Orthorhombic Mn4ZnAl from first principles

This crystal was derived from Mn4GaAl (Cmmm) by replacing Ga by Zn.

How was it computed?
The DFT code relaxed the cell in r2SCAN, with the DFT code's soft PAW datasets, plane waves to 500 eV, Gaussian smearing of 0.1 eV. A copy was also relaxed with the hybrid HSE06, PBEsol and the machine-learned potential PET-OMat-S.

Computing times, on virtual CPUs of a shared Intel Xeon server
Method | k-points | One run
r2SCAN | 10×10×9 | 2.6 min on 1 CPU
PBEsol | 10×10×9 | 67 s on 1 CPU
r2SCAN+rVV10 | 10×10×9 | 1.9 min on 1 CPU
HSE06 | 8×8×7 | 2.6 min on 4 CPUs
PET-OMat-S | n/a | under 1 s on 1 CPU
One run is the wall time to compute the 6-atom cell from scratch, at fixed geometry with those k-points, plus any analysis of its bands, orbitals and charges, which differs between methods.

The properties listed below are for a state with no moment on Mn. The formation energy's elemental references include antiferromagnetic fcc Mn. HSE06 tends to make a metal's bands too wide and its moments too large, so a GGA is often nearer to measurement. The density of states is a broadened average over interpolated bands, and can be 20% or more from the value at the Fermi level itself. A review of the runs doubts the formation energy from r2SCAN and r2SCAN+rVV10, as the reference from which the result counts may be unsound. A review of the runs doubts the formation energy from r2SCAN and r2SCAN+rVV10, as a missing or small moment may come from starting with too little spin, or none.

Where are the atoms?
The crystal is orthorhombic, Cmmm (No. 65), with a = 3.923 Å, b = 8.837 Å, c = 3.926 Å. Its sites are Al 2c (0, 1/2, 1/2); Mn 4i (0, 0.319, 0), 4j (0, 0.181, 1/2); Zn 2a (0, 0, 0).

What does the calculation predict?
Property | Method and value
Formation energy (eV/atom) | r2SCAN gives 0.169, PBEsol gives −0.141, PET-OMat-S gives −0.140
Volume per atom (Å³) | r2SCAN gives 11.34, HSE06 gives 11.30, PBEsol gives 11.25, PET-OMat-S gives 11.68
Bulk modulus (GPa) | PBEsol gives 220, PET-OMat-S gives 189
Density of states at E_F (states/eV per atom) | r2SCAN gives 0.84, HSE06 gives 0.61, PBEsol gives 0.77
Shear modulus (GPa) | PBEsol gives 127, PET-OMat-S gives 110
Debye temperature from elasticity (K) | PBEsol gives 599, PET-OMat-S gives 563
Highest phonon at Γ (cm⁻¹) | r2SCAN gives 368, HSE06 gives 370, PBEsol gives 379, PET-OMat-S gives 375

It has no band gap in r2SCAN, and the states at the Fermi level are mainly Mn d. It has none in HSE06 either.

What is known of its stability?
At 0 K, r2SCAN finds no imaginary vibration at the zone centre. In r2SCAN it is unstable against its elements.